CuScHfTiO6 (R3)

CuScHfTiO6 was built from CuAlTi2O6 (R3; itself made from NiTiO3 by substitution) by replacing 50% of the Ti by Hf in an ordered pattern, then replacing Al by Sc.

Structure relaxed by PBE in the program VASP. Also run on that structure: the hybrid PBE0 (our DFT code). Relaxed separately: the machine-learned potential SevenNet-l3i5 and r2SCAN (our DFT code).

Computing times, on virtual CPUs of a shared Intel Xeon (Granite Rapids) server
Method | k-points | One run
PBE (VASP) | 7×7×7 | not given
r2SCAN (our DFT code) | 7×7×7 | 67 s on 1 CPU
PBE0 (our DFT code) | 4×4×4 | 2.6 min on 2 CPUs
SevenNet-l3i5 | n/a | under 1 s on 1 CPU
One run is the wall time to compute the 10-atom cell from scratch, at fixed geometry with those k-points, plus any analysis of its bands, orbitals and charges, which differs between methods.

{"space_group": "R3 (No. 146, hexagonal axes)", "abc_angstrom": [5.263, 5.263, 14.701], "angles": [90, 90, 120], "sites": [["O", "9b", 0.3221, 0.045, 0.2497], ["O", "9b", 0.6572, 0.0189, 0.0957], ["Sc", "3a", 0, 0, 0.358], ["Hf", "3a", 0, 0, 0.1485], ["Ti", "3a", 0, 0, 0.8528], ["Cu", "3a", 0, 0, 0.6046]]}

Hf has 6 O at 2.01 to 2.18 Å; Sc has 6 O at 2.07 to 2.25 Å; Ti has 6 O at 1.93 to 2.10 Å.

At 0 K, SevenNet-l3i5 finds no imaginary vibration in a supercell of 80 atoms.

Property | Method and value
Band gap (eV) | PBE gives 1.27, PBE0 gives 3.47, r2SCAN gives 1.41
Formation energy (eV/atom) | PBE gives −2.832, SevenNet-l3i5 gives −2.816, r2SCAN gives −3.066
Volume per atom (Å³) | PBE gives 11.75, SevenNet-l3i5 gives 11.76, r2SCAN gives 11.43
Bulk modulus (GPa) | SevenNet-l3i5 gives 139

In PBE the valence edge is mainly Cu d; the conduction edge is mainly Ti d.